Relaxed structures: DyRu2Si2

In DyRu2Si2, every Si atom was replaced by Sn or Pb. Each began in the structure of DyRu2Si2, and the atoms and the lattice relaxed within its symmetry.

DyRu2Si2 (I4/mmm), spin-polarized, relaxed in PBEsol (VASP):
{"group": "I4/mmm", "cell": {"a": 4.135, "c": 9.512}, "sites": [["Dy", "2a", 0, 0, 0], ["Ru", "4d", 0, 0.5, 0.25], ["Si", "4e", 0, 0, 0.3689]]}

DyRu2Si2 (I4/mmm), spin-polarized, relaxed in r2SCAN (VASP):
{"group": "I4/mmm", "cell": {"a": 4.172, "c": 9.545}, "sites": [["Dy", "2a", 0, 0, 0], ["Ru", "4d", 0, 0.5, 0.25], ["Si", "4e", 0, 0, 0.3668]]}

DyRu2Si2 (I4/mmm), spin-polarized, relaxed in MS-PBEl (VASP):
{"group": "I4/mmm", "cell": {"a": 4.165, "c": 9.546}, "sites": [["Dy", "2a", 0, 0, 0], ["Ru", "4d", 0, 0.5, 0.25], ["Si", "4e", 0, 0, 0.3682]]}
